Al4PN3 (Cm)

Al4PN3 was modelled from InN (P63mc) by replacing 25% of the N by As in an ordered pattern, then replacing In by Al, then replacing As by P.

Method
We optimised the atoms and lattice with plane-wave r2SCAN in VASP, keeping the symmetry. We then ran the hybrid HSE03 (VASP) on the result. For comparison we relaxed it with PBEsol (VASP).

Computing times, on virtual CPUs of a shared Intel Xeon server
Method | k-points | One run
r2SCAN (VASP) | 11×7×11 | not given
r2SCAN (GPAW) | 11×7×11 | 14 min on 8 CPUs
PBEsol (VASP) | 11×7×11 | not given
r2SCAN+D4 (VASP) | 11×7×11 | not given
HSE03 (VASP) | 6×4×6 | not given
One run is the wall time to compute the 8-atom cell from scratch, at fixed geometry with those k-points, plus any analysis of its bands, orbitals and charges, which differs between methods.

The formation energy's elemental references include orthorhombic P. The hardness isn't simulated, but is estimated as 0.151 times the shear modulus, by Teter's empirical rule. In tests on known covalent crystals, that was typically within 20% of the measured hardness, and at times 50% off. It leaves out the hardening of real samples by alloying, dopants and other defects.

Structure
The crystal is monoclinic, Cm (No. 8), with a = 12.064 Å, b = 3.289 Å, c = 5.700 Å, β = 117.3°. Its sites are P 2a (0.5638, 0, 0.891); N 2a (0.0578, 0, 0.395), 2a (0.3211, 0, 0.992), 2a (0.8009, 0, 0.468); Al 2a (0.7716, 0, 0.098), 2a (0.2474, 0, 0.586), 2a (0.4996, 0, 0.198), 2a (0.9778, 0, 0.613).

Properties
Band gap (eV): r2SCAN gives 0.80, HSE03 gives 1.03, PBEsol gives 0.24
Formation energy (eV/atom): r2SCAN gives −1.150, PBEsol gives −1.008
Volume per atom (Å³): r2SCAN gives 12.56, PBEsol gives 12.60
Bulk modulus (GPa): PBEsol gives 151
Vickers hardness estimate (GPa): PBEsol gives 11.6

In r2SCAN the gap is indirect; the valence edge is mainly P p; the conduction edge is mainly N s and Al s.

Stability
At 0 K, PBEsol finds no imaginary vibration at the zone centre.